Crystal record: Au2BiInO4 (P-3m1)

Au2BiInO4 was built from Ag2BiGaO4 (P-3m1; itself made from AgGaO2 by substitution) by replacing Ag by Au, then replacing Ga by In.

Structure relaxed by r2SCAN in the program VASP. Also run on that structure: the hybrid HSE06 (VASP). Relaxed separately: PBEsol (VASP).

Computing times, on virtual CPUs of a shared AMD EPYC server
Method | k-points | One run
r2SCAN (VASP) | 9×9×2 | 4.4 min on 1 CPU
PBEsol (VASP) | 9×9×2 | 2 min on 1 CPU
mBJ (VASP) | 9×9×2 | 4.4 min on 1 CPU
HSE06 (VASP) | 5×5×1 | 11 min on 2 CPUs
One run is the wall time to compute the 8-atom cell from scratch, at fixed geometry with those k-points, plus any analysis of its bands, orbitals and charges, which differs between methods.

A machine-learned potential finds that this structure, once disturbed, distorts and gains at least 13 meV per atom. Spin-orbit coupling is left out of the properties listed below, though the crystal holds Bi.

data_Au2BiInO4
_symmetry_space_group_name_H-M 'P-3m1'
_symmetry_Int_Tables_number 164
_cell_length_a 3.495
_cell_length_b 3.495
_cell_length_c 12.491
_cell_angle_alpha 90
_cell_angle_beta 90
_cell_angle_gamma 120
loop_
_atom_site_label
_atom_site_fract_x
_atom_site_fract_y
_atom_site_fract_z
O1 0.3333 0.6667 0.4231
O2 0.3333 0.6667 0.0975
In1 0 0 0.5
Au1 0.3333 0.6667 0.2599
Bi1 0 0 0

In has 6 O at 2.23 Å; Bi has 6 O at 2.36 Å.

At 0 K, the machine-learned potential MACE-MPA-0 finds a vibration that is very soft or unstable.

Band gap (eV): r2SCAN gives 0.64, HSE06 gives 1.45, PBEsol gives 0.24
Formation energy (eV/atom): r2SCAN gives −0.933, PBEsol gives −0.839
Volume per atom (Å³): r2SCAN gives 16.51, PBEsol gives 16.30
Harmonic-mean electron mass (m_e): r2SCAN gives 0.467
Harmonic-mean hole mass (m_e): r2SCAN gives 1.59

In r2SCAN the gap is indirect; the valence edge is mainly O p and Au d; the conduction edge is mainly In s and O s. mBJ in the program VASP disagrees on the harmonic-mean electron mass, giving 0.617 m_e.